WTi2CoRu (I4mm)

WTi2CoRu was built from WMo2Co2 (Imm2; itself made from Mo by substitution) by replacing 50% of the Co by Ru in an ordered pattern, then replacing Mo by Ti.

How was it computed?
Our DFT code relaxed the cell in r2SCAN, with our DFT code's soft PAW datasets, plane waves to 500 eV, Gaussian smearing of 0.1 eV. A copy was also relaxed with PBEsol (our DFT code) and the machine-learned potential MACE-MPA-0.

Computing times, on virtual CPUs of a shared AMD EPYC server
Method | k-points | One run
r2SCAN (our DFT code) | 11×11×11 | 2.4 min on 1 CPU
PBEsol (our DFT code) | 11×11×11 | 1.7 min on 1 CPU
r2SCAN+SOC (VASP) | 11×11×11 | not given
r2SCAN (our DFT code, second run) | 11×11×11 | 97 s on 1 CPU
MACE-MPA-0 | n/a | under 1 s on 1 CPU
One run is the wall time to compute the 5-atom cell from scratch, at fixed geometry with those k-points, plus any analysis of its bands, orbitals and charges, which differs between methods.

r2SCAN tends to overstate a metal's moments. The density of states is a broadened average over interpolated bands, and can be 20% or more from the value at the Fermi level itself. Bulk WTi2CoRu was computed with parallel spins. At its relaxed geometry under PBEsol, the lower of two antiparallel starts ends within 15 meV per magnetic atom, so the true order is left open. That test may not hold for r2SCAN, which finds much larger moments.

What does the calculation predict?
Property | Method and value
Formation energy (eV/atom) | r2SCAN gives −0.080, PBEsol gives −0.048, MACE-MPA-0 gives −0.070
Spin moment per atom (μB) | r2SCAN gives 0.47, PBEsol gives 0.24
Volume per atom (Å³) | r2SCAN gives 14.82, PBEsol gives 14.30, MACE-MPA-0 gives 14.83
Bulk modulus (GPa) | PBEsol gives 191, MACE-MPA-0 gives 168
Density of states at E_F (states/eV per atom) | r2SCAN gives 0.86, PBEsol gives 1.12

It has no band gap in r2SCAN.

What is known of its stability?
At 0 K, r2SCAN finds no imaginary vibration at the zone centre.

Where are the atoms?
data_WTi2CoRu
_symmetry_space_group_name_H-M 'I4mm'
_symmetry_Int_Tables_number 107
_cell_length_a 3.071
_cell_length_b 3.071
_cell_length_c 15.714
_cell_angle_alpha 90
_cell_angle_beta 90
_cell_angle_gamma 90
loop_
_atom_site_label
_atom_site_fract_x
_atom_site_fract_y
_atom_site_fract_z
Ru1 0 0 0.6026
Co1 0 0 0.1998
Ti1 0 0 0.7868
Ti2 0 0 0.4007
W1 0 0 0.0102